Hexagonal AlSn2N from first principles

AlSn2N was modelled from InSn2N (P63/mmc; itself made from Ti2AlN by substitution) by replacing In by Al.

How was it computed?
PBE: plane-wave DFT (VASP), gave the structure
PET-OMAD-S: machine-learned potential, relaxed for itself

Computing times, on virtual CPUs of a shared server
Method | k-points | One run
PBE (VASP) | 13×13×2 | 2.1 min on 1 CPU
LAK (VASP) | 13×13×2 | 11 min on 1 CPU
PET-OMAD-S | n/a | under 1 s on 1 CPU
One run is the wall time to compute the 8-atom cell from scratch, at fixed geometry with those k-points, plus any analysis of its bands, orbitals and charges, which differs between methods.

A machine-learned potential finds that this structure, once disturbed, distorts and gains at least 141 meV per atom. The density of states is a broadened average over interpolated bands, and can be 20% or more from the value at the Fermi level itself. In a related crystal, the density of states at E_F still moved on a denser k-mesh. A review of the runs doubts the density of states from PBE (VASP) and LAK (VASP), as the k-mesh, or the interpolation on it, may be too coarse.

Where are the atoms?
The crystal is hexagonal (P63/mmc). Its primitive cell in fractional coordinates:
a, b, c = 3.282, 3.282, 16.417 Å; α, β, γ = 90°, 90°, 120°
N 0 0 0
N 0 0 0.5
Al 0.3333 0.6667 0.75
Al 0.6667 0.3333 0.25
Sn 0.3333 0.6667 0.0915
Sn 0.6667 0.3333 0.5915
Sn 0.6667 0.3333 0.9085
Sn 0.3333 0.6667 0.4085

What is known of its stability?
At 0 K, PET-OMAD-S finds it unstable, with imaginary vibration in a supercell of 32 atoms (down to 49i cm⁻¹). In PBE it is unstable against its elements.

What does the calculation predict?
Formation energy (eV/atom): PBE gives 0.409, PET-OMAD-S gives 0.323
Volume per atom (Å³): PBE gives 19.14, PET-OMAD-S gives 18.16
Bulk modulus (GPa): PET-OMAD-S gives 66
Density of states at E_F (states/eV per atom): PBE gives 0.42

It has no band gap in PBE.